Computed properties of Hf4InGaO2 (P-6m2)

Hf4InGaO2 was built from Hf4InGaN2 (P-6m2) by replacing N by O.

How was it computed?
Structure relaxed by r2SCAN in our DFT code. Relaxed separately: the hybrid HSE06 (our DFT code), PBEsol (our DFT code) and LDA (VASP).

Computing times, on virtual CPUs of a shared Intel Xeon server
Method | k-points | One run
r2SCAN (our DFT code) | 14×14×3 | 3 min on 1 CPU
PBEsol (our DFT code) | 14×14×3 | 2.1 min on 1 CPU
LDA (VASP) | 14×14×3 | not given
r2SCAN-L (VASP) | 14×14×3 | not given
r2SCAN+D3(BJ) (our DFT code) | 14×14×3 | 91 s on 1 CPU
HSE06 (our DFT code) | 11×11×3 | 92 s on 8 CPUs
One run is the wall time to compute the 8-atom cell from scratch, at fixed geometry with those k-points, plus any analysis of its bands, orbitals and charges, which differs between methods.

A machine-learned potential finds that this structure, once disturbed, distorts and gains at least 30 meV per atom. HSE06 tends to make a metal's bands too wide and its moments too large, so a GGA is often nearer to measurement. The density of states is a broadened average over interpolated bands, and can be 20% or more from the value at the Fermi level itself.

What does the calculation predict?
Property | r2SCAN | HSE06 | PBEsol | LDA
Formation energy (eV/atom) | −1.360 | −1.266 | −1.325 | −1.543
Volume per atom (Å³) | 15.92 | 16.00 | 15.64 | 15.16
Bulk modulus (GPa) | n/a | n/a | 156 | n/a
Density of states at E_F (states/eV per atom) | 0.53 | 0.41 | 0.66 | 0.64
Shear modulus (GPa) | n/a | n/a | 72 | n/a
Debye temperature from elasticity (K) | n/a | n/a | 320 | n/a
Highest phonon at Γ (cm⁻¹) | n/a | 456 | 454 | n/a

It has no band gap in r2SCAN, and the states at the Fermi level are mainly Hf d. It has none in HSE06 either. The machine-learned potential SevenNet-0 has no result, as it relaxes the crystal to another structure.

What is known of its stability?
At 0 K, PBEsol finds no imaginary vibration at the zone centre.

Where are the atoms?
The crystal is hexagonal (P-6m2). Its primitive cell in extended XYZ format, in Å:
8
Lattice="3.0947 0 0 -1.5473 2.6801 0 0 0 15.3604" pbc="T T T"
O 1.547 0.893 4.007
O 1.547 0.893 11.353
Ga 0 1.787 7.68
In 0 0 0
Hf 0 0 5.466
Hf 0 0 9.894
Hf 0 1.787 2.51
Hf 0 1.787 12.851